Relaxed structures: InGaTe3

In InGaTe3, every Te atom was replaced by O or Se. Each began in the structure of InGaTe3, and the atoms and the lattice relaxed within its symmetry.

InGaTe3 (P63/mmc), unstable to distortion according to a learned potential, relaxed in PBEsol (VASP):
{"group": "P6_3/mmc", "cell": {"a": 4.535, "c": 17.671}, "sites": [["Ga", "2c", "1/3", "2/3", 0.25], ["In", "2a", 0, 0, 0], ["Te", "2b", 0, 0, 0.25], ["Te", "4f", "1/3", "2/3", 0.0874]]}

InGaTe3 (P63/mmc), unstable to distortion according to a learned potential, relaxed in PBE+D3 (CP2K):
{"group": "P6_3/mmc", "cell": {"a": 4.582, "c": 17.918}, "sites": [["Ga", "2c", "1/3", "2/3", 0.25], ["In", "2a", 0, 0, 0], ["Te", "2b", 0, 0, 0.25], ["Te", "4f", "1/3", "2/3", 0.0874]]}

InGaO3 (P63/mmc), relaxed in PBE+D3 (CP2K):
{"group": "P6_3/mmc", "cell": {"a": 3.362, "c": 12.218}, "sites": [["Ga", "2c", "1/3", "2/3", 0.25], ["In", "2a", 0, 0, 0], ["O", "2b", 0, 0, 0.25], ["O", "4f", "1/3", "2/3", 0.0875]]}

InGaSe3 (P63/mmc), unstable to distortion according to a learned potential, relaxed in PBEsol (VASP):
{"group": "P6_3/mmc", "cell": {"a": 4.186, "c": 16.219}, "sites": [["Ga", "2c", "1/3", "2/3", 0.25], ["In", "2a", 0, 0, 0], ["Se", "2b", 0, 0, 0.25], ["Se", "4f", "1/3", "2/3", 0.0874]]}

InGaSe3 (P63/mmc), unstable to distortion according to a learned potential, relaxed in PBE+D3 (CP2K):
{"group": "P6_3/mmc", "cell": {"a": 4.223, "c": 16.428}, "sites": [["Ga", "2c", "1/3", "2/3", 0.25], ["In", "2a", 0, 0, 0], ["Se", "2b", 0, 0, 0.25], ["Se", "4f", "1/3", "2/3", 0.0875]]}
